Orthorhombic TaVW2 from first principles

TaVW2 was built from TaNbW2 (Imm2; itself made from Nb by substitution) by replacing Nb by V.

The geometry is from r2SCAN (our DFT code, 500 eV cutoff) under symmetry constraints. Values from PBEsol (our DFT code) follow a separate relaxation.

Computing times, on virtual CPUs of a shared AMD EPYC server
Method | k-points | One run
r2SCAN (our DFT code) | 11×11×11 | 66 s on 1 CPU
PBEsol (our DFT code) | 11×11×11 | 55 s on 1 CPU
TASK (VASP) | 11×11×11 | not given
MS2 (VASP) | 11×11×11 | not given
HSE06 (our DFT code) | 9×9×9 | 64 s on 4 CPUs
PBEsol+DMFT (w2dynamics) | 12×12×12 | not given
One run is the wall time to compute the 4-atom cell from scratch, at fixed geometry with those k-points, plus any analysis of its bands, orbitals and charges, which differs between methods. DMFT's k-points and times are for primitive cells, which can have fewer atoms, and one run covers its bands and all the iterations of its loop.

The plasma energy is the unscreened one, from the bands' slopes on the Fermi surface, which was sampled on a fine grid of its own, and not on the k-mesh. It is not the plasmon's energy, which is shifted by transitions between bands. Among metals that have been measured, Drude fits to optical data mostly come within 10% of such values for simple and noble metals. They are up to about 40% lower for transition metals and their compounds, and lower still for strongly correlated ones. The mean over directions is a root mean square. Spin-orbit coupling can matter with Ta and W: in tests on metals with 5d elements, it lowered the plasma energy by 5% typically and 17% at most. The resistivity is only the part that phonons cause in a perfect, ordered crystal, by the Boltzmann equation with harmonic phonons and no thermal expansion. In tests, half of 74 compounds measured 1.1 to 2 times r2SCAN's value, or 1.2 to 2.1 times PBEsol's, in part from their defects. A quarter measured more, carbides often several times as much, and a few about a third less than was computed. Spin-orbit coupling is left out, and can matter with Ta or W: in tests with Ta, W, Re, Ir and Pt, leaving it out put the resistivity 4 to 36% low. The mean over directions is the inverse of the mean conductivity, and is near a polycrystal's value.

data_TaVW2
_symmetry_space_group_name_H-M 'Imm2'
_symmetry_Int_Tables_number 44
_cell_length_a 3.159
_cell_length_b 4.447
_cell_length_c 8.949
_cell_angle_alpha 90
_cell_angle_beta 90
_cell_angle_gamma 90
loop_
_atom_site_label
_atom_site_fract_x
_atom_site_fract_y
_atom_site_fract_z
V1 0 0 0.9946
Ta1 0.5 0 0.25
W1 0 0 0.5054
W2 0 0.5 0.2501

Formation energy (eV/atom): r2SCAN gives −0.062, PBEsol gives −0.064
Volume per atom (Å³): r2SCAN gives 15.71, PBEsol gives 15.44
Resistivity from phonons at 300 K (mean over directions), in μΩ cm: r2SCAN gives 10.4, PBEsol gives 8.0
Drude plasma energy (mean over directions), in eV: r2SCAN gives 6.42, PBEsol gives 6.64

It has no band gap in r2SCAN, and the states at the Fermi level are mainly V d and W d. It has none in HSE06 either. Dynamical mean-field theory (PBEsol+DMFT in w2dynamics; U = 4.9 eV and J = 0.64 eV on V d) describes the paramagnet at 600 K. Such results depend on U and J. The paramagnet is a Fermi liquid. It has a mass enhancement of 1.1 and no large unscreened d moment.

At 0 K, r2SCAN finds no imaginary vibration in a supercell of 256 atoms.